Relaxed structures: Ge3Si

One point defect at a time was put into Ge3Si: Si vacancy (site 2 of 2); O interstitial. The perfect cell has 32 atoms. Its lattice was held, and the atoms relaxed.

Ge3Si (P3m1), relaxed in PBEsol (GPAW):
{"group": "P3m1", "cell": {"a": 3.965, "c": 13.006}, "sites": [["Ge", "1a", 0, 0, 0.0965], ["Ge", "1a", 0, 0, 0.4082], ["Ge", "1a", 0, 0, 0.9076], ["Ge", "1b", "1/3", "2/3", 0.6525], ["Ge", "1b", "1/3", "2/3", 0.843], ["Ge", "1c", "2/3", "1/3", 0.3429], ["Si", "1a", 0, 0, 0.5925], ["Si", "1c", "2/3", "1/3", 0.1567]]}

A neutral Si vacancy (site 2 of 2) in Ge3Si (P3m1), 32-atom cell, relaxed in PBEsol (GPAW):
{"group": "P3m1", "cell": {"a": 7.931, "c": 13.006}, "sites": [["Ge", "1a", 0, 0, 0.7002], ["Ge", "1b", "1/3", "2/3", 0.1547], ["Ge", "1b", "1/3", "2/3", 0.3528], ["Ge", "1c", "2/3", "1/3", 0.0922], ["Ge", "1c", "2/3", "1/3", 0.5894], ["Ge", "1c", "2/3", "1/3", 0.9028], ["Ge", "3d", 0.0004, 0.5002, 0.6546], ["Ge", "3d", 0.1587, 0.3174, 0.5997], ["Ge", "3d", 0.1617, 0.3234, 0.8931], ["Ge", "3d", 0.1655, 0.3309, 0.0847], ["Ge", "3d", 0.331, 0.1655, 0.1552], ["Ge", "3d", 0.3315, 0.1657, 0.3468], ["Si", "1c", "2/3", "1/3", 0.4049], ["Si", "3d", 0.1645, 0.329, 0.4121], ["Si", "3d", 0.501, 0.0019, 0.8403]]}

A neutral O interstitial in Ge3Si (P3m1), 32-atom cell, relaxed in PBEsol (GPAW):
33
Lattice="7.9307 0 0 -3.9653 6.8682 0 0 0 13.0057" pbc="T T T"
Ge 1.874 3.53 1.133
Ge 7.871 0.025 1.218
Ge -1.989 3.535 1.155
Ge 3.949 0.121 1.263
Ge 3.9 2.483 1.92
Ge -0.055 2.325 2.026
Ge -2 5.813 2.043
Ge 1.926 5.76 2.1
Ge 4.028 2.716 4.343
Ge -0.133 2.274 4.5
Ge -1.959 5.943 4.51
O 4.79 1.078 4.628
Ge 2.051 5.429 4.558
Si -1.944 3.692 5.301
Si 0.157 6.629 5.35
Si 3.88 6.852 5.301
Si 1.937 3.185 5.356
Ge 7.893 0.025 7.694
Ge 1.954 3.407 7.737
Ge 5.907 3.475 7.688
Ge -0.023 6.861 7.714
Ge 5.912 1.176 8.536
Ge 3.923 4.606 8.543
Ge 1.956 1.121 8.58
Ge -0.03 4.583 8.556
Si 1.949 1.152 10.997
Si 5.922 1.205 10.96
Si -0.025 4.644 10.957
Si 3.921 4.613 10.961
Ge -1.999 3.503 11.72
Ge 1.928 3.464 11.707
Ge 7.879 0.028 11.765
Ge 3.958 0.058 11.794
